Computed properties of CdCuTiSe4 (I-4)

This crystal was built from CdZnSnSe4 (I-4) by replacing Sn by Ti, then replacing Zn by Cu.

How was it computed?
We optimised the atoms and lattice with plane-wave r2SCAN in VASP, keeping the symmetry. For comparison we relaxed it with PBEsol (VASP), the machine-learned potential MACE-MPA-0 and SG4 (VASP).

Computing times, on virtual CPUs of a shared Intel Xeon server
Method | k-points | One run
r2SCAN (VASP) | 10×10×10 | not given
r2SCAN (GPAW) | 10×10×10 | 9 min on 8 CPUs
PBEsol (VASP) | 10×10×10 | not given
SG4 (VASP) | 10×10×10 | not given
MACE-MPA-0 | n/a | under 1 s on 1 CPU
One run is the wall time to compute the 7-atom cell from scratch, at fixed geometry with those k-points, plus any analysis of its bands, orbitals and charges, which differs between methods.

SG4 is a GGA for solids, built on the semiclassical atom's expansion to fourth order. The density of states is a broadened average over interpolated bands, and can be 20% or more from the value at the Fermi level itself.

What does the calculation predict?
Method | Formation energy (eV/atom) | Volume per atom (Å³) | Bulk modulus (GPa) | Density of states at E_F (states/eV per atom)
r2SCAN | −0.645 | 26.12 | n/a | 0.74
PBEsol | −0.467 | 24.44 | n/a | 0.66
MACE-MPA-0 | −0.543 | 26.74 | 17 | n/a
SG4 | −0.434 | 24.14 | n/a | 0.64

It has no band gap in r2SCAN, and the states at the Fermi level are mainly Se p and Cu d.

What is known of its stability?
At 0 K, MACE-MPA-0 finds no imaginary vibration in a supercell of 56 atoms.

Where are the atoms?
The crystal is tetragonal (I-4). Its primitive cell in POSCAR format:
CdCuTiSe4
1.0
-2.813 2.813 5.7758
2.813 -2.813 5.7758
2.813 2.813 -5.7758
Cu Se Cd Ti
1 4 1 1
Direct
0.25 0.75 0.5
0.4044 0.8651 0.0011
0.1349 0.1361 0.5393
0.8639 0.4032 0.9989
0.5968 0.5956 0.4607
0 0 0
0.5 0.5 0